Relaxed structures: LiFe2ZnAs2

In LiFe2ZnAs2, one Li atom in 4 was replaced by Ni, Cu or In. All runs used one cell of 24 atoms, in which the atoms and the lattice relaxed.

Ni substituting for Li in LiFe2ZnAs2 (P4mm), 1 in 4, relaxed in PBE:
{"group": "I4mm", "cell": {"a": 7.714, "c": 11.371}, "sites": [["As", "2a", 0, 0, 0.3686], ["As", "2a", 0, 0, 0.8765], ["As", "4b", 0, 0.5, 0.3669], ["As", "8c", 0.2498, 0.2498, 0.1301], ["Fe", "8d", 0, 0.2466, 0.2481], ["Fe", "8d", 0, 0.2475, 0.7533], ["Li", "2a", 0, 0, 0.591], ["Li", "4b", 0, 0.5, 0.0907], ["Ni", "2a", 0, 0, 0.0866], ["Zn", "8c", 0.2493, 0.2493, 0.409]]}

Cu substituting for Li in LiFe2ZnAs2 (P4mm), 1 in 4, relaxed in PBE:
{"group": "I4mm", "cell": {"a": 7.758, "c": 11.357}, "sites": [["As", "2a", 0, 0, 0.3664], ["As", "2a", 0, 0, 0.8754], ["As", "4b", 0, 0.5, 0.3656], ["As", "8c", 0.2472, 0.2472, 0.631], ["Cu", "2a", 0, 0, 0.0889], ["Fe", "8d", 0, 0.2475, 0.247], ["Fe", "8d", 0, 0.2478, 0.7547], ["Li", "2a", 0, 0, 0.5915], ["Li", "4b", 0, 0.5, 0.0908], ["Zn", "8c", 0.2468, 0.2468, 0.4086]]}

In substituting for Li in LiFe2ZnAs2 (P4mm), 1 in 4, relaxed in PBE:
{"group": "I4mm", "cell": {"a": 7.855, "c": 11.474}, "sites": [["As", "2a", 0, 0, 0.365], ["As", "2a", 0, 0, 0.8643], ["As", "4b", 0, 0.5, 0.3658], ["As", "8c", 0.2408, 0.2408, 0.6329], ["Fe", "8d", 0, 0.2495, 0.7569], ["Fe", "8d", 0, 0.2503, 0.2466], ["In", "2a", 0, 0, 0.0896], ["Li", "2a", 0, 0, 0.5914], ["Li", "4b", 0, 0.5, 0.0915], ["Zn", "8c", 0.2427, 0.2427, 0.4074]]}
